Relaxed structures: TiPdZn2

The amount of In in TiPdZn2 was varied, by putting it in place of one Zn atom in cells of 32, 16 and 8 atoms. In each cell the atoms and the lattice relaxed.

In substituting for Zn in TiPdZn2 (P4/mmm), 6.25% In, relaxed in PBEsol (VASP):
{"group": "I4mm", "cell": {"a": 8.53, "c": 12.855}, "sites": [["In", "2a", 0, 0, 0.1316], ["Pd", "8d", 0, 0.2483, 0.75], ["Pd", "8d", 0, 0.2548, 0.2535], ["Ti", "8d", 0, 0.2511, 0.4996], ["Ti", "8d", 0, 0.2582, 0.9969], ["Zn", "2a", 0, 0, 0.3683], ["Zn", "2a", 0, 0, 0.6324], ["Zn", "2a", 0, 0, 0.8678], ["Zn", "4b", 0, 0.5, 0.1343], ["Zn", "4b", 0, 0.5, 0.3658], ["Zn", "8c", 0.2496, 0.2496, 0.6333], ["Zn", "8c", 0.2496, 0.2496, 0.8666]]}

In substituting for Zn in TiPdZn2 (P4/mmm), 12.5% In, relaxed in PBEsol (VASP):
{"group": "I4mm", "cell": {"a": 6.084, "c": 12.821}, "sites": [["In", "2a", 0, 0, 0.3802], ["Pd", "8c", 0.2442, 0.2442, 0.0036], ["Ti", "8c", 0.2384, 0.2384, 0.7466], ["Zn", "2a", 0, 0, 0.1227], ["Zn", "2a", 0, 0, 0.6115], ["Zn", "2a", 0, 0, 0.8853], ["Zn", "4b", 0, 0.5, 0.1167], ["Zn", "4b", 0, 0.5, 0.3831]]}

In substituting for Zn in TiPdZn2 (P4/mmm), 25% In, relaxed in PBEsol (VASP):
8
Lattice="-2.9122 2.9122 0 -2.9122 -2.9122 0 2.9122 0 7.2019" pbc="T T T"
In -1.456 -1.456 1.91
Zn -1.456 1.456 1.891
Pd -2.912 0 3.704
Pd 0 0 3.704
Zn -1.456 -1.456 5.307
Zn -1.456 1.456 5.292
Ti -2.912 0 7.101
Ti 0 0 7.101
